Sm2CoNiIn (Pbam)

The starting structure is that of La2Ni2In (Pbam), with La replaced by Sm, and the Ni on one of its sites replaced by Co.

VASP relaxed the atoms and the lattice in PBE, with PBE PAW potentials (Co, Ni_pv, In_d, Sm_3), a 520 eV cutoff, Gaussian smearing of 0.1 eV and 4×2×7 k-points along the computed cell's own vectors. The spins are collinear and spin–orbit coupling is left out, so no moment has an orbital part. An atom's moment is the part within a sphere round it, so the atoms' moments needn't add up to the cell's.

Computing times, on virtual CPUs of a shared server
Method | k-points | Work | Runs | Total CPU time
PBE (VASP) | 4×2×7 | 1 cell of 20 atoms, relaxed | 5 | 17 h
A total includes any relaxation, mostly from another method's geometry, and further runs for band edges, spin states, other properties or references, whose cells and meshes can differ.

The 4f electrons of Sm are frozen in the core, as in Sm³⁺, so no computed moment includes theirs. By Hund's rules the free ion has 0.71 μB, from spin and orbit together, and a crystal's field can lower that. The PBE formation energy is against the pure elements, each relaxed by the same method, and has no fitted corrections. In a test on known compounds, such values lay typically 0.05 eV per atom from measured enthalpies, and over 0.18 in one case of ten. It doesn't show whether the crystal is stable against other compounds.

Net spin moment of the 20-atom cell, without the 4f electrons of Sm: PBE gives 0.02 μB
Formation energy: PBE gives −0.353 eV/atom
Volume: PBE gives 21.16 Å³ per atom

In PBE the state given has no atom with a moment of 0.1 μB or more, and no gap or one of under 0.1 eV. Its spins started with sizes of 2.5 μB on Co and 1.5 μB on Ni. The crystal was first relaxed from a start with parallel spins, and two other patterns of signs were then tried at that geometry. Both ended with much the same moments as the first. An order that wasn't tried may lie lower. The relaxation kept the symmetry of the atoms and their starting spins. Any distortions of under 0.02 Å were then averaged out.

The crystal is orthorhombic, Pbam (No. 55), with a = 7.340 Å, b = 14.907 Å, c = 3.868 Å. These and the sites are of the conventional cell, and the computed one has 20 atoms.

Element | Site | Position | Spin moment in PBE, without the 4f electrons of Sm (μB)
Co | 4h | 0.3088, 0.1801, 1/2 | 0.00
Ni | 4h | 0.0543, 0.4242, 1/2 | 0.00
In | 4h | 0.4265, 0.3721, 1/2 | 0.00
Sm | 4g | 0.1098, 0.2809, 0 | 0.00
Sm | 4g | 0.2545, 0.0382, 0 | 0.00